Tetragonal Ag2Li4BiSb from first principles

This crystal was modelled from NaLi2Sb (Fm-3m) by replacing Na by Ag, then making a 1 + 1 superlattice of Sb and Bi (001) planes (on the ordered crystal's own axes).

How was it computed?
VASP relaxed the cell in PBEsol, with PBE PAW potentials (Li_sv, Ag, Sb, Bi_d), a 520 eV cutoff, Gaussian smearing of 0.1 eV. A copy was also relaxed with the machine-learned potential PET-MAD-S 1.6.

Computing times, on virtual CPUs of a shared server
Method | k-points | One run
PBEsol (VASP) | 8×8×6 | 2.2 min on 1 CPU
r2SCAN+D3(BJ) (VASP) | 8×8×6 | 6 min on 2 CPUs
PET-MAD-S 1.6 | n/a | under 1 s on 1 CPU
One run is the wall time to compute the 8-atom cell from scratch, at fixed geometry with those k-points, plus any analysis of its bands, orbitals and charges, which differs between methods.

The cell's proportions changed by 23% as it relaxed. The density of states is a broadened average over interpolated bands, and can be 20% or more from the value at the Fermi level itself.

Where are the atoms?
The crystal is tetragonal (P4/mmm). Its primitive cell in POSCAR format:
Ag2Li4BiSb
1.0
4.3393 0 0
0 4.3393 0
0 0 7.5393
Li Ag Bi Sb
4 2 1 1
Direct
0.5 0 0.2565
0 0.5 0.7435
0 0.5 0.2565
0.5 0 0.7435
0.5 0.5 0
0 0 0.5
0 0 0
0.5 0.5 0.5

What does the calculation predict?
Method | Formation energy (eV/atom) | Volume per atom (Å³) | Bulk modulus (GPa) | Density of states within 0.4 eV of E_F (states/eV per atom)
PBEsol | −0.396 | 17.74 | n/a | 0.17
PET-MAD-S 1.6 | −0.407 | 18.37 | 38 | n/a

It has no band gap in PBEsol.

What is known of its stability?
At 0 K, PET-MAD-S 1.6 finds it unstable, with imaginary vibration in a supercell of 32 atoms (down to 28i cm⁻¹).